Relaxed structures: HfZrCN

One point defect at a time was put into HfZrCN: N vacancy; Zr vacancy; H interstitial. The perfect cell has 36 atoms. Its lattice was held, and the atoms relaxed.

A neutral Zr vacancy in HfZrCN (P3m1), 36-atom cell, relaxed in PBEsol (Quantum ESPRESSO):
{"group": "R3m", "cell": {"a": 9.565, "c": 16.443}, "sites": [["C", "9b", 0.1022, 0.5511, 0.7254], ["C", "9b", 0.1098, 0.5549, 0.3881], ["C", "9b", 0.1107, 0.5554, 0.0567], ["Hf", "9b", 0.2182, 0.1091, 0.1369], ["Hf", "9b", 0.22, 0.11, 0.4721], ["Hf", "9b", 0.221, 0.1105, 0.8061], ["N", "9b", 0.0977, 0.5488, 0.5496], ["N", "9b", 0.1067, 0.5534, 0.2216], ["N", "9b", 0.111, 0.2221, 0.2216], ["Zr", "3a", 0, 0, 0.3087], ["Zr", "3a", 0, 0, 0.6404], ["Zr", "18c", 0.0029, 0.34, 0.6404]]}

A neutral H interstitial in HfZrCN (P3m1), 36-atom cell, relaxed in PBEsol (Quantum ESPRESSO):
{"group": "R3m", "cell": {"a": 9.565, "c": 16.443}, "sites": [["C", "9b", 0.22, 0.4399, 0.9452], ["C", "9b", 0.2217, 0.1109, 0.6105], ["C", "9b", 0.2222, 0.4443, 0.6101], ["H", "3a", 0, 0, 0.209], ["Hf", "3a", 0, 0, 0.0233], ["Hf", "3a", 0, 0, 0.36], ["Hf", "3a", 0, 0, 0.6927], ["Hf", "18c", 0.0006, 0.3339, 0.3582], ["N", "9b", 0.2211, 0.4421, 0.7742], ["N", "9b", 0.2215, 0.1107, 0.4422], ["N", "9b", 0.222, 0.111, 0.775], ["Zr", "9b", 0.1109, 0.5554, 0.527], ["Zr", "9b", 0.111, 0.2221, 0.5283], ["Zr", "9b", 0.1111, 0.5555, 0.8603]]}
